Computed properties of In4AlPAs4 (I-4m2)

In4AlPAs4 was modelled from In4AlPSb4 (I-4m2; itself made from InSb by substitution) by replacing Sb by As.

Structure relaxed by r2SCAN in our DFT code. Also run on that structure: the hybrid HSE06 (our DFT code).

Computing times, on virtual CPUs of a shared AMD EPYC server
Method | k-points | One run
r2SCAN (our DFT code) | 6×6×6 | 97 s on 1 CPU
TASK (VASP) | 6×6×6 | not given
HISS (our DFT code) | 3×3×3 | 52 s on 2 CPUs
HSE06 (our DFT code) | 6×6×6 | 81 s on 8 CPUs
One run is the wall time to compute the 10-atom cell from scratch, at fixed geometry with those k-points, plus any analysis of its bands, orbitals and charges, which differs between methods.

The formation energy's elemental references include orthorhombic P. For the thermal conductivity, force constants were fitted to randomly displaced supercells, with k-meshes of their own, for the phonons' Boltzmann equation with three-phonon, four-phonon and isotope scattering. The crystal is perfect, ordered and at its 0 K volume, and conduction and scattering by electrons are left out. With r2SCAN or PBEsol, half of about 90 measured crystals came within a fifth and nine in ten within a factor of 2, not counting the softest and most anharmonic, for which no value is given. A random alloy can conduct several times less than an ordered one, and tens of times less if its masses differ widely. A learned potential lacks long-range dipole forces, and is typically 10 to 25% from DFT.

{"space_group": "I-4m2 (No. 119)", "abc_angstrom": [4.227, 4.227, 29.892], "angles": [90, 90, 90], "sites": [["Al", "2b", 0, 0, 0.5], ["P", "2c", 0, 0.5, 0.25], ["In", "4e", 0, 0, 0.2989], ["In", "4e", 0, 0, 0.0969], ["As", "4f", 0, 0.5, 0.0442], ["As", "4f", 0.5, 0, 0.149]]}

Property | r2SCAN | HSE06
Band gap (eV) | 0.67 | 0.95
Formation energy (eV/atom) | −0.426 | n/a
Volume per atom (Å³) | 26.71 | n/a
Mean lattice thermal conductivity at 300 K (W/(m K)) | 19.3 | n/a

In r2SCAN the gap is direct; the valence edge is mainly As p; the conduction edge is mainly In s and As s. LDA in the program VASP disagrees on the band gap, giving 0.03 eV. PBEsol in our DFT code disagrees on the band gap, giving 0.18 eV.

At 0 K, r2SCAN finds no imaginary vibration at the zone centre.